Relaxed structures: MgNi5P2

Films of MgNi5P2 with (010) faces were cut to different thicknesses. Each has the bulk's composition, and bare surfaces. Indices refer to the conventional cell of the ordered crystal (Immm). The in-plane lattice was held at the bulk's, and all atoms relaxed.

The (010) surface of MgNi5P2 (Immm), 6.4 Å film, relaxed in r2SCAN (VASP):
16
Lattice="3.4435 0 0 0 8.797 0 0 0 18.698" pbc="T T F"
Ni 1.722 1.302 6.73
Ni 1.722 7.495 6.73
P 0 2.207 7.595
P 0 6.59 7.595
Ni 0 0 7.931
Mg 1.722 4.398 7.971
Ni 1.722 1.307 9.144
Ni 1.722 7.49 9.144
Ni 0 3.092 9.554
Ni 0 5.705 9.554
Mg 0 0 10.727
Ni 1.722 4.398 10.767
P 1.722 2.192 11.103
P 1.722 6.605 11.103
Ni 0 3.096 11.968
Ni 0 5.701 11.968

The (010) surface of MgNi5P2 (Immm), 6.4 Å film, relaxed in PBEsol (VASP):
16
Lattice="3.4058 0 0 0 8.8433 0 0 0 18.698" pbc="T T F"
Ni 1.703 1.287 6.708
Ni 1.703 7.557 6.708
P 0 2.203 7.611
P 0 6.64 7.611
Ni 0 0 7.929
Mg 1.703 4.422 7.98
Ni 1.703 1.317 9.13
Ni 1.703 7.526 9.13
Ni 0 3.105 9.568
Ni 0 5.739 9.568
Mg 0 0 10.718
Ni 1.703 4.422 10.769
P 1.703 2.218 11.087
P 1.703 6.625 11.087
Ni 0 3.135 11.99
Ni 0 5.708 11.99

The (010) surface of MgNi5P2 (Immm), 9.6 Å film, relaxed in r2SCAN (VASP):
24
Lattice="3.4435 0 0 0 8.797 0 0 0 21.8853" pbc="T T F"
Ni 1.722 1.326 6.71
Ni 1.722 7.471 6.71
P 0 2.228 7.621
P 0 6.569 7.621
Ni 0 0 7.904
Mg 1.722 4.398 8.036
Ni 1.722 1.286 9.081
Ni 1.722 7.511 9.081
Ni 0 3.061 9.673
Ni 0 5.736 9.673
Mg 0 0 10.943
P 1.722 2.242 10.943
Ni 1.722 4.398 10.943
P 1.722 6.555 10.943
Ni 0 3.061 12.212
Ni 0 5.736 12.212
Ni 1.722 1.286 12.805
Ni 1.722 7.511 12.805
Mg 1.722 4.398 13.849
Ni 0 0 13.982
P 0 2.228 14.264
P 0 6.569 14.264
Ni 1.722 1.326 15.175
Ni 1.722 7.471 15.175

The (010) surface of MgNi5P2 (Immm), 9.6 Å film, relaxed in PBEsol (VASP):
24
Lattice="3.4058 0 0 0 8.8433 0 0 0 21.8853" pbc="T T F"
Ni 1.703 1.308 6.697
Ni 1.703 7.535 6.697
P 0 2.225 7.629
P 0 6.618 7.629
Ni 0 0 7.908
Mg 1.703 4.422 8.04
Ni 1.703 1.297 9.078
Ni 1.703 7.546 9.078
Ni 0 3.086 9.67
Ni 0 5.758 9.67
Mg 0 0 10.943
P 1.703 2.262 10.943
Ni 1.703 4.422 10.943
P 1.703 6.581 10.943
Ni 0 3.086 12.215
Ni 0 5.758 12.215
Ni 1.703 1.297 12.807
Ni 1.703 7.546 12.807
Mg 1.703 4.422 13.845
Ni 0 0 13.977
P 0 2.225 14.256
P 0 6.618 14.256
Ni 1.703 1.308 15.188
Ni 1.703 7.535 15.188

The (010) surface of MgNi5P2 (Immm), 12.7 Å film, relaxed in r2SCAN (VASP):
32
Lattice="3.4435 0 0 0 8.797 0 0 0 25.0727" pbc="T T F"
Ni 1.722 1.32 6.711
Ni 1.722 7.477 6.711
P 0 2.227 7.608
P 0 6.57 7.608
Ni 0 0 7.911
Mg 1.722 4.398 8.032
Ni 1.722 1.281 9.089
Ni 1.722 7.516 9.089
Ni 0 3.045 9.653
Ni 0 5.752 9.653
Mg 0 0 10.938
Ni 1.722 4.398 10.874
P 1.722 2.231 10.965
P 1.722 6.566 10.965
Ni 0 3.099 12.173
Ni 0 5.698 12.173
Ni 1.722 1.299 12.9
Ni 1.722 7.498 12.9
P 0 2.167 14.108
Mg 1.722 4.398 14.135
P 0 6.63 14.108
Ni 0 0 14.199
Ni 1.722 1.353 15.419
Ni 1.722 7.444 15.419
Ni 0 3.117 15.984
Ni 0 5.68 15.984
Mg 0 0 17.041
Ni 1.722 4.398 17.161
P 1.722 2.171 17.465
P 1.722 6.626 17.465
Ni 0 3.079 18.362
Ni 0 5.718 18.362

The (010) surface of MgNi5P2 (Immm), 12.7 Å film, relaxed in PBEsol (VASP):
32
Lattice="3.4058 0 0 0 8.8433 0 0 0 25.0727" pbc="T T F"
Ni 1.703 1.301 6.702
Ni 1.703 7.542 6.702
P 0 2.225 7.622
P 0 6.619 7.622
Ni 0 0 7.924
Mg 1.703 4.422 8.041
Ni 1.703 1.294 9.089
Ni 1.703 7.549 9.089
Ni 0 3.072 9.658
Ni 0 5.772 9.658
Mg 0 0 10.943
Ni 1.703 4.422 10.889
P 1.703 2.254 10.964
P 1.703 6.59 10.964
Ni 0 3.123 12.184
Ni 0 5.721 12.184
Ni 1.703 1.299 12.888
Ni 1.703 7.544 12.888
P 0 2.168 14.108
Mg 1.703 4.422 14.13
P 0 6.675 14.108
Ni 0 0 14.184
Ni 1.703 1.35 15.415
Ni 1.703 7.493 15.415
Ni 0 3.128 15.984
Ni 0 5.716 15.984
Mg 0 0 17.032
Ni 1.703 4.422 17.148
P 1.703 2.197 17.451
P 1.703 6.646 17.451
Ni 0 3.121 18.371
Ni 0 5.723 18.371

The (010) surface of MgNi5P2 (Immm), 15.9 Å film, relaxed in r2SCAN (VASP):
40
Lattice="3.4435 0 0 0 8.797 0 0 0 28.26" pbc="T T F"
Ni 1.722 1.323 6.709
Ni 1.722 7.474 6.709
P 0 2.225 7.616
P 0 6.572 7.616
Ni 0 0 7.913
Mg 1.722 4.398 8.035
Ni 1.722 1.284 9.086
Ni 1.722 7.513 9.086
Ni 0 3.055 9.657
Ni 0 5.742 9.657
Ni 1.722 4.398 10.902
Mg 0 0 10.955
P 1.722 2.233 10.958
P 1.722 6.564 10.958
Ni 0 3.094 12.176
Ni 0 5.703 12.176
Ni 1.722 1.317 12.887
Ni 1.722 7.48 12.887
Ni 0 0 14.13
P 0 2.182 14.13
Mg 1.722 4.398 14.13
P 0 6.615 14.13
Ni 1.722 1.317 15.373
Ni 1.722 7.48 15.373
Ni 0 3.094 16.084
Ni 0 5.703 16.084
Mg 0 0 17.305
P 1.722 2.233 17.302
P 1.722 6.564 17.302
Ni 1.722 4.398 17.358
Ni 0 3.055 18.603
Ni 0 5.742 18.603
Ni 1.722 1.284 19.174
Ni 1.722 7.513 19.174
Mg 1.722 4.398 20.225
Ni 0 0 20.347
P 0 2.225 20.644
P 0 6.572 20.644
Ni 1.722 1.323 21.551
Ni 1.722 7.474 21.551

The (010) surface of MgNi5P2 (Immm), 15.9 Å film, relaxed in PBEsol (VASP):
40
Lattice="3.4058 0 0 0 8.8433 0 0 0 28.26" pbc="T T F"
Ni 1.703 1.305 6.7
Ni 1.703 7.539 6.7
P 0 2.223 7.627
P 0 6.62 7.627
Ni 0 0 7.922
Mg 1.703 4.422 8.046
Ni 1.703 1.296 9.085
Ni 1.703 7.547 9.085
Ni 0 3.078 9.66
Ni 0 5.766 9.66
Ni 1.703 4.422 10.91
Mg 0 0 10.959
P 1.703 2.255 10.96
P 1.703 6.589 10.96
Ni 0 3.118 12.187
Ni 0 5.726 12.187
Ni 1.703 1.317 12.881
Ni 1.703 7.526 12.881
Ni 0 0 14.13
P 0 2.181 14.13
Mg 1.703 4.422 14.13
P 0 6.662 14.13
Ni 1.703 1.317 15.379
Ni 1.703 7.526 15.379
Ni 0 3.118 16.073
Ni 0 5.726 16.073
Mg 0 0 17.301
P 1.703 2.255 17.3
Ni 1.703 4.422 17.35
P 1.703 6.589 17.3
Ni 0 3.078 18.6
Ni 0 5.766 18.6
Ni 1.703 1.296 19.175
Ni 1.703 7.547 19.175
Mg 1.703 4.422 20.214
Ni 0 0 20.338
P 0 2.223 20.633
P 0 6.62 20.633
Ni 1.703 1.305 21.56
Ni 1.703 7.539 21.56
